Relaxed structures: La3LuO6

Shear strain was applied to La3LuO6 between [001] and [010]. The strain is the decrease of the right angle between them, in hundredths of a radian. Indices refer to the conventional cell of the ordered crystal (Pm). Only the atoms relaxed in the strained cells.

La3LuO6 (Pm), +1.8% shear strain between [001] and [010], relaxed in PBE (VASP):
10
Lattice="-0.411 -0.0037 -6.1809 0.0359 3.9814 0 6.5063 0.0585 -0.0027" pbc="T T T"
O 3.063 2.032 -5.922
La 0.892 2.015 -4.82
La 4.071 0.043 -4.64
O 5.233 2.027 -3.914
O 1.826 3.995 -3.949
O 3.984 0.038 -2.12
O 1.103 1.999 -2.091
Lu 1.892 3.985 -1.794
La 5.236 2.022 -1.535
O 0.084 0.004 -0.132

La3LuO6 (Pm), +3.6% shear strain between [001] and [010], relaxed in PBE (VASP):
10
Lattice="-0.411 -0.0074 -6.1809 0.0717 3.9814 0 6.5063 0.117 -0.0027" pbc="T T T"
O 3.078 2.073 -5.926
La 0.91 2.039 -4.816
La 4.071 0.087 -4.64
O 5.249 2.064 -3.916
O 1.863 4.008 -3.947
O 3.986 0.076 -2.121
O 1.12 2.008 -2.092
Lu 1.93 3.989 -1.792
La 5.254 2.053 -1.536
O 0.086 0.009 -0.131

La3LuO6 (Pm), +5.4% shear strain between [001] and [010], relaxed in PBE (VASP):
10
Lattice="-0.411 -0.0112 -6.1809 0.1076 3.9814 0 6.5063 0.1756 -0.0027" pbc="T T T"
O 3.09 2.115 -5.935
La 0.929 2.064 -4.81
La 4.07 0.13 -4.64
O 5.264 2.1 -3.919
O 1.902 4.022 -3.944
O 3.988 0.114 -2.122
O 1.137 2.017 -2.094
Lu 1.968 3.991 -1.787
La 5.271 2.084 -1.537
O 0.089 0.013 -0.129
